Relaxed structures: Sr2Cu3O5

Biaxial strain was applied to Sr2Cu3O5 in the (010) plane. Positive strain is tensile. The atoms and the rest of the lattice relaxed, so that the only stress is the imposed one.

Sr2Cu3O5 (Cmmm), relaxed in r2SCAN+SOC:
{"group": "Cmmm", "cell": {"a": 3.915, "b": 19.329, "c": 3.473}, "sites": [["Cu", "2c", 0, 0.5, 0.5], ["Cu", "4j", 0, 0.3007, 0.5], ["O", "2d", 0, 0, 0.5], ["O", "4j", 0, 0.2031, 0.5], ["O", "4j", 0, 0.3983, 0.5], ["Sr", "4i", 0, 0.1012, 0]]}

Sr2Cu3O5 (Cmmm), relaxed in HSE06:
{"group": "Cmmm", "cell": {"a": 3.925, "b": 19.376, "c": 3.475}, "sites": [["Cu", "2c", 0, 0.5, 0.5], ["Cu", "4j", 0, 0.3003, 0.5], ["O", "2d", 0, 0, 0.5], ["O", "4j", 0, 0.203, 0.5], ["O", "4j", 0, 0.3973, 0.5], ["Sr", "4i", 0, 0.1009, 0]]}

Sr2Cu3O5 (Cmmm), -2% biaxial strain in the (010) plane, relaxed in r2SCAN:
{"group": "Cmmm", "cell": {"a": 3.837, "b": 19.651, "c": 3.404}, "sites": [["Cu", "2c", 0, 0.5, 0.5], ["Cu", "4j", 0, 0.3006, 0.5], ["O", "2d", 0, 0, 0.5], ["O", "4j", 0, 0.2038, 0.5], ["O", "4j", 0, 0.3972, 0.5], ["Sr", "4i", 0, 0.101, 0]]}

Sr2Cu3O5 (Cmmm), -2% biaxial strain in the (010) plane, relaxed in PBEsol:
{"group": "Cmmm", "cell": {"a": 3.821, "b": 19.54, "c": 3.383}, "sites": [["Cu", "2c", 0, 0.5, 0.5], ["Cu", "4j", 0, 0.3009, 0.5], ["O", "2d", 0, 0, 0.5], ["O", "4j", 0, 0.2038, 0.5], ["O", "4j", 0, 0.3978, 0.5], ["Sr", "4i", 0, 0.1008, 0]]}

Sr2Cu3O5 (Cmmm), -2% biaxial strain in the (010) plane, relaxed in HSE06:
{"group": "Cmmm", "cell": {"a": 3.846, "b": 20.239, "c": 3.406}, "sites": [["Cu", "2c", 0, 0.5, 0.5], ["Cu", "4j", 0, 0.2992, 0.5], ["O", "2d", 0, 0, 0.5], ["O", "4j", 0, 0.2058, 0.5], ["O", "4j", 0, 0.3899, 0.5], ["Sr", "4i", 0, 0.0995, 0]]}

Sr2Cu3O5 (Cmmm), -1% biaxial strain in the (010) plane, relaxed in r2SCAN:
{"group": "Cmmm", "cell": {"a": 3.876, "b": 19.478, "c": 3.438}, "sites": [["Cu", "2c", 0, 0.5, 0.5], ["Cu", "4j", 0, 0.3007, 0.5], ["O", "2d", 0, 0, 0.5], ["O", "4j", 0, 0.2034, 0.5], ["O", "4j", 0, 0.3979, 0.5], ["Sr", "4i", 0, 0.1011, 0]]}

Sr2Cu3O5 (Cmmm), -1% biaxial strain in the (010) plane, relaxed in PBEsol:
{"group": "Cmmm", "cell": {"a": 3.86, "b": 19.382, "c": 3.417}, "sites": [["Cu", "2c", 0, 0.5, 0.5], ["Cu", "4j", 0, 0.3009, 0.5], ["O", "2d", 0, 0, 0.5], ["O", "4j", 0, 0.2033, 0.5], ["O", "4j", 0, 0.3983, 0.5], ["Sr", "4i", 0, 0.1009, 0]]}

Sr2Cu3O5 (Cmmm), -1% biaxial strain in the (010) plane, relaxed in HSE06:
{"group": "Cmmm", "cell": {"a": 3.885, "b": 19.719, "c": 3.441}, "sites": [["Cu", "2c", 0, 0.5, 0.5], ["Cu", "4j", 0, 0.2999, 0.5], ["O", "2d", 0, 0, 0.5], ["O", "4j", 0, 0.2039, 0.5], ["O", "4j", 0, 0.3944, 0.5], ["Sr", "4i", 0, 0.1005, 0]]}

Sr2Cu3O5 (Cmmm), +1% biaxial strain in the (010) plane, relaxed in r2SCAN:
{"group": "Cmmm", "cell": {"a": 3.955, "b": 19.193, "c": 3.508}, "sites": [["Cu", "2c", 0, 0.5, 0.5], ["Cu", "4j", 0, 0.3007, 0.5], ["O", "2d", 0, 0, 0.5], ["O", "4j", 0, 0.2028, 0.5], ["O", "4j", 0, 0.3987, 0.5], ["Sr", "4i", 0, 0.1013, 0]]}

Sr2Cu3O5 (Cmmm), +1% biaxial strain in the (010) plane, relaxed in PBEsol:
{"group": "Cmmm", "cell": {"a": 3.938, "b": 19.095, "c": 3.486}, "sites": [["Cu", "2c", 0, 0.5, 0.5], ["Cu", "4j", 0, 0.3009, 0.5], ["O", "2d", 0, 0, 0.5], ["O", "4j", 0, 0.2026, 0.5], ["O", "4j", 0, 0.399, 0.5], ["Sr", "4i", 0, 0.1011, 0]]}

Sr2Cu3O5 (Cmmm), +1% biaxial strain in the (010) plane, relaxed in HSE06:
{"group": "Cmmm", "cell": {"a": 3.963, "b": 19.221, "c": 3.51}, "sites": [["Cu", "2c", 0, 0.5, 0.5], ["Cu", "4j", 0, 0.3003, 0.5], ["O", "2d", 0, 0, 0.5], ["O", "4j", 0, 0.2026, 0.5], ["O", "4j", 0, 0.398, 0.5], ["Sr", "4i", 0, 0.101, 0]]}

Sr2Cu3O5 (Cmmm), +2% biaxial strain in the (010) plane, relaxed in r2SCAN:
{"group": "Cmmm", "cell": {"a": 3.994, "b": 19.069, "c": 3.543}, "sites": [["Cu", "2c", 0, 0.5, 0.5], ["Cu", "4j", 0, 0.3007, 0.5], ["O", "2d", 0, 0, 0.5], ["O", "4j", 0, 0.2025, 0.5], ["O", "4j", 0, 0.3989, 0.5], ["Sr", "4i", 0, 0.1014, 0]]}

Sr2Cu3O5 (Cmmm), +2% biaxial strain in the (010) plane, relaxed in PBEsol:
{"group": "Cmmm", "cell": {"a": 3.977, "b": 18.973, "c": 3.521}, "sites": [["Cu", "2c", 0, 0.5, 0.5], ["Cu", "4j", 0, 0.3009, 0.5], ["O", "2d", 0, 0, 0.5], ["O", "4j", 0, 0.2023, 0.5], ["O", "4j", 0, 0.3992, 0.5], ["Sr", "4i", 0, 0.1013, 0]]}

Sr2Cu3O5 (Cmmm), +2% biaxial strain in the (010) plane, relaxed in r2SCAN+SOC:
{"group": "Cmmm", "cell": {"a": 3.994, "b": 19.071, "c": 3.543}, "sites": [["Cu", "2c", 0, 0.5, 0.5], ["Cu", "4j", 0, 0.3007, 0.5], ["O", "2d", 0, 0, 0.5], ["O", "4j", 0, 0.2025, 0.5], ["O", "4j", 0, 0.3989, 0.5], ["Sr", "4i", 0, 0.1014, 0]]}

Sr2Cu3O5 (Cmmm), +2% biaxial strain in the (010) plane, relaxed in HSE06:
{"group": "Cmmm", "cell": {"a": 4.003, "b": 19.091, "c": 3.545}, "sites": [["Cu", "2c", 0, 0.5, 0.5], ["Cu", "4j", 0, 0.3004, 0.5], ["O", "2d", 0, 0, 0.5], ["O", "4j", 0, 0.2023, 0.5], ["O", "4j", 0, 0.3984, 0.5], ["Sr", "4i", 0, 0.1012, 0]]}

Sr2Cu3O5 (Cmmm), +2% biaxial strain in the (010) plane, other dimensions held, relaxed in r2SCAN:
{"group": "Cmmm", "cell": {"a": 3.994, "b": 19.329, "c": 3.543}, "sites": [["Cu", "2c", 0, 0.5, 0.5], ["Cu", "4j", 0, 0.3007, 0.5], ["O", "2d", 0, 0, 0.5], ["O", "4j", 0, 0.2031, 0.5], ["O", "4j", 0, 0.3985, 0.5], ["Sr", "4i", 0, 0.1014, 0]]}

Sr2Cu3O5 (Cmmm), +2% biaxial strain in the (010) plane, other dimensions held, relaxed in PBEsol:
{"group": "Cmmm", "cell": {"a": 3.977, "b": 19.229, "c": 3.521}, "sites": [["Cu", "2c", 0, 0.5, 0.5], ["Cu", "4j", 0, 0.3009, 0.5], ["O", "2d", 0, 0, 0.5], ["O", "4j", 0, 0.203, 0.5], ["O", "4j", 0, 0.3988, 0.5], ["Sr", "4i", 0, 0.1012, 0]]}

Sr2Cu3O5 (Cmmm), +2% biaxial strain in the (010) plane, other dimensions held, relaxed in HSE06:
{"group": "Cmmm", "cell": {"a": 4.003, "b": 19.388, "c": 3.545}, "sites": [["Cu", "2c", 0, 0.5, 0.5], ["Cu", "4j", 0, 0.3003, 0.5], ["O", "2d", 0, 0, 0.5], ["O", "4j", 0, 0.203, 0.5], ["O", "4j", 0, 0.3976, 0.5], ["Sr", "4i", 0, 0.1011, 0]]}
